BaSrGa2 (P4/mmm)

This crystal was built from BaSrZn2 (P4/mmm) by replacing Zn by Ga.

How was it computed?
r2SCAN: meta-GGA DFT (our DFT code), gave the structure
PBEsol: plane-wave DFT (our DFT code), relaxed for itself

Computing times, on virtual CPUs of a shared AMD EPYC server
Method | k-points | One run
r2SCAN (our DFT code) | 10×10×5 | 46 s on 1 CPU
PBEsol (our DFT code) | 10×10×5 | 19 s on 1 CPU
rSCAN (GPAW) | 10×10×5 | not given
HSE06 (our DFT code) | 8×8×4 | 98 s on 2 CPUs
One run is the wall time to compute the 4-atom cell from scratch, at fixed geometry with those k-points, plus any analysis of its bands, orbitals and charges, which differs between methods.

A machine-learned potential finds that this structure, once disturbed, distorts and gains at least 59 meV per atom. The plasma energy is the unscreened one, from the bands' slopes on the Fermi surface, which was sampled on a fine grid of its own, and not on the k-mesh. It is not the plasmon's energy, which is shifted by transitions between bands. Among metals that have been measured, Drude fits to optical data mostly come within 10% of such values for simple and noble metals. They are up to about 40% lower for transition metals and their compounds, and lower still for strongly correlated ones. The mean over directions is a root mean square, and can be far from the value in any one direction: here the values in the basal plane and along c differ by a factor of up to 1.7. The product ρλ of resistivity and mean free path follows from the Fermi surface alone, which was sampled on a fine grid of its own, and not on the k-mesh. It assumes one mean free path λ for all electrons, and gives neither ρ nor λ by itself. The smaller it is, the less resistivity a thin film's or wire's surfaces add. As a guide to real films it is rough: among metals that have been measured, fits to resistivity against thickness match it for some, and are larger for most, at times tenfold. The mean over directions is a harmonic one, and can be far from the value in any one direction: here the values in the basal plane and along c differ by a factor of up to 3.0.

Where are the atoms?
data_BaSrGa2
_symmetry_space_group_name_H-M 'P4/mmm'
_symmetry_Int_Tables_number 123
_cell_length_a 4.038
_cell_length_b 4.038
_cell_length_c 7.75
_cell_angle_alpha 90
_cell_angle_beta 90
_cell_angle_gamma 90
loop_
_atom_site_label
_atom_site_fract_x
_atom_site_fract_y
_atom_site_fract_z
Ga1 0.5 0.5 0.2917
Sr1 0 0 0.5
Ba1 0 0 0

What is known of its stability?
At 0 K, PBEsol finds no imaginary vibration at the zone centre, though the machine-learned potential PET-MAD-S 1.6 finds it unstable, with imaginary vibration in a supercell of 16 atoms (down to 32i cm⁻¹).

What does the calculation predict?
Method | Formation energy (eV/atom) | Volume per atom (Å³) | Drude plasma energy (mean over directions), in eV | Resistivity times mean free path, ρλ (mean over directions), in 10⁻¹⁶ Ω m²
r2SCAN | −0.385 | 31.59 | 4.58 | 16.8
PBEsol | −0.343 | 30.03 | 4.42 | 16.6

It has no band gap in r2SCAN. It has none in HSE06 either. rMS-RPBEl in the program VASP has no result, as its relaxation didn't settle in 14 steps.